Co4PtPd (Pmm2)

This crystal was built from Co4PtNi (Pmm2; itself made from Co by substitution) by replacing Ni by Pd.

We optimised the atoms and lattice with plane-wave r2SCAN in our DFT code, keeping the symmetry. We then ran PBEsol+SOC (VASP) on the result. For comparison we relaxed it with PBEsol (our DFT code) and the machine-learned potential MACE-MPA-0.

Computing times, on virtual CPUs of a shared AMD EPYC server
Method | k-points | One run
r2SCAN (our DFT code) | 14×10×5 | 4.2 min on 1 CPU
PBEsol (our DFT code) | 14×10×5 | 2.1 min on 1 CPU
PBEsol+SOC (VASP) | 14×10×5 | not given
MS-B86bl (VASP) | 14×10×5 | not given
r2SCAN+rVV10 (our DFT code) | 14×10×5 | 2.3 min on 1 CPU
HSE06 (our DFT code) | 11×8×4 | 95 s on 8 CPUs
MACE-MPA-0 | n/a | under 1 s on 1 CPU
PBEsol+DMFT (w2dynamics) | 16×12×6 | not given
One run is the wall time to compute the 6-atom cell from scratch, at fixed geometry with those k-points, plus any analysis of its bands, orbitals and charges, which differs between methods. DMFT's k-points and times are for primitive cells, which can have fewer atoms, and one run covers its bands and all the iterations of its loop.

r2SCAN tends to overstate a metal's moments. The density of states is a broadened average over interpolated bands, and can be 20% or more from the value at the Fermi level itself. Bulk Co4PtPd was computed with parallel spins. At its relaxed geometry under PBEsol, one antiparallel start ends within 15 meV per magnetic atom, so the true order is left open.

The crystal is orthorhombic (Pmm2). Its primitive cell in extended XYZ format, in Å:
6
Lattice="2.6558 0 0 0 3.4328 0 0 0 8.1911" pbc="T T T"
Co 0 0 7.932
Co 1.328 1.716 4.336
Co 0 0 5.532
Co 1.328 1.716 6.761
Pd 1.328 1.716 1.193
Pt 0 0 2.916

At 0 K, r2SCAN finds no imaginary vibration at the zone centre.

Property | r2SCAN | PBEsol | PBEsol+SOC | MACE-MPA-0
Spin moment per atom (μB) | 1.39 | 1.26 | 1.25 | n/a
Volume per atom (Å³) | 12.45 | 12.08 | n/a | 12.71
Bulk modulus (GPa) | n/a | 234 | n/a | 198
Density of states at E_F (states/eV per atom) | 0.72 | 0.99 | 1.06 | n/a
Shear modulus (GPa) | n/a | 95 | n/a | 78
Debye temperature from elasticity (K) | n/a | 404 | n/a | 368
Highest phonon at Γ (cm⁻¹) | 261 | 270 | n/a | 230

It has no band gap in r2SCAN, and the states at the Fermi level are mainly Co d. Dynamical mean-field theory (PBEsol+DMFT in w2dynamics; U = 7.3 eV and J = 0.88 eV on Co d; U = 5.1 eV and J = 0.7 eV on Pd d) describes the paramagnet at 600 K. Such results depend on U and J. The paramagnet is a metal whose quasiparticles are damped, so its mass enhancement is rough. It has a mass enhancement of 3.0 and unscreened d moments of up to 1.4 μB.